Li4Sb3Br3 (Cm)

This crystal was derived from K4Sb3Br3 (Cm; itself made from K2S3 by substitution) by replacing K by Li.

Method
PBEsol: plane-wave DFT (VASP), gave the structure
PET-OMAD-S: machine-learned potential, relaxed for itself

Computing times, on virtual CPUs of a shared server
Method | k-points | One run
PBEsol (VASP) | 6×6×4 | 3.4 min on 2 CPUs
PET-OMAD-S | n/a | under 1 s on 1 CPU
One run is the wall time to compute the 10-atom cell from scratch, at fixed geometry with those k-points, plus any analysis of its bands, orbitals and charges, which differs between methods.

An atom moved by 1.3 Å as the cell relaxed, so its bonds may not be those that it was built with. The cell's proportions changed by 81% as it relaxed. A machine-learned potential finds that this structure, once disturbed, distorts and gains at least 111 meV per atom. The formation energy's elemental references include the Br2 molecule.

Properties
Property | Method and value
Formation energy (eV/atom) | PBEsol gives −0.843, PET-OMAD-S gives −0.846
Volume per atom (Å³) | PBEsol gives 27.76, PET-OMAD-S gives 27.55

It has no band gap in PBEsol. Local-orbital PBE in the program SIESTA disagrees on the volume per atom, giving 30.49 Å³.

Stability
At 0 K, PET-OMAD-S finds it unstable, with imaginary vibration at the zone centre (down to 84i cm⁻¹).

Structure
The crystal is monoclinic (Cm). Its primitive cell in JSON:
{"lattice_angstrom": [[3.1434, -3.4759, -1.0848], [3.1434, 3.4759, -1.0848], [0.1298, 0.0, 12.6589]], "species": ["Li", "Li", "Li", "Li", "Br", "Br", "Br", "Sb", "Sb", "Sb"], "fractional": [[0.5936, 0.5936, 0.5029], [0.4198, 0.4198, 0.1736], [0.1346, 0.1346, 0.4994], [0.0358, 0.0358, 0.7517], [0.1467, 0.6752, 0.5811], [0.6752, 0.1467, 0.5811], [0.272, 0.272, 0.3225], [0.8176, 0.39, 0.0225], [0.39, 0.8176, 0.0225], [0.5146, 0.5146, 0.8242]]}